Crystal record: AuIn2Sn (P-6m2)

This crystal was built from AuAg2Sn (P-6m2; itself made from Ag3Sn by substitution) by replacing Ag by In.

Method
r2SCAN: meta-GGA DFT (our DFT code), gave the structure
PBEsol: plane-wave DFT (our DFT code), relaxed for itself

Computing times, on virtual CPUs of a shared Intel Xeon (Granite Rapids) server
Method | k-points | One run
r2SCAN (our DFT code) | 15×15×4 | 2 min on 1 CPU
r2SCAN (VASP) | 15×15×4 | not given
PBEsol (our DFT code) | 15×15×4 | 52 s on 1 CPU
r2SCAN+SOC (our DFT code) | 15×15×4 | 11 min on 2 CPUs
One run is the wall time to compute the 4-atom cell from scratch, at fixed geometry with those k-points, plus any analysis of its bands, orbitals and charges, which differs between methods.

A machine-learned potential finds that this structure, once disturbed, distorts and gains at least 16 meV per atom. The plasma energy is the unscreened one, from the bands' slopes on the Fermi surface, which was sampled on a fine grid of its own, and not on the k-mesh. It is not the plasmon's energy, which is shifted by transitions between bands. Among metals that have been measured, Drude fits to optical data mostly come within 10% of such values for simple and noble metals. They are up to about 40% lower for transition metals and their compounds, and lower still for strongly correlated ones. The mean over directions is a root mean square. Spin-orbit coupling can matter with Au: in tests on metals with 5d elements, it lowered the plasma energy by 5% typically and 17% at most. The product ρλ of resistivity and mean free path follows from the Fermi surface alone, which was sampled on a fine grid of its own, and not on the k-mesh. It assumes one mean free path λ for all electrons, and gives neither ρ nor λ by itself. The smaller it is, the less resistivity a thin film's or wire's surfaces add. As a guide to real films it is rough: among metals that have been measured, fits to resistivity against thickness match it for some, and are larger for most, at times tenfold. The mean over directions is a harmonic one. Spin-orbit coupling can matter with Au: in tests on W and Pt, it raised ρλ by 10 to 25%.

Structure
data_AuIn2Sn
_symmetry_space_group_name_H-M 'P-6m2'
_symmetry_Int_Tables_number 187
_cell_length_a 3.567
_cell_length_b 3.567
_cell_length_c 8.964
_cell_angle_alpha 90
_cell_angle_beta 90
_cell_angle_gamma 120
loop_
_atom_site_label
_atom_site_fract_x
_atom_site_fract_y
_atom_site_fract_z
In1 0.6667 0.3333 0.2828
Sn1 0 0 0
Au1 0 0 0.5

Stability
At 0 K, PBEsol finds a vibration that is very soft or unstable.

Properties
Property | Method and value
Formation energy (eV/atom) | r2SCAN gives −0.010, PBEsol gives −0.045
Volume per atom (Å³) | r2SCAN gives 24.70, PBEsol gives 23.72
Drude plasma energy (mean over directions), in eV | r2SCAN gives 8.31, PBEsol gives 8.10
Resistivity times mean free path, ρλ (mean over directions), in 10⁻¹⁶ Ω m² | r2SCAN gives 9.28, PBEsol gives 9.62

It has no band gap in r2SCAN.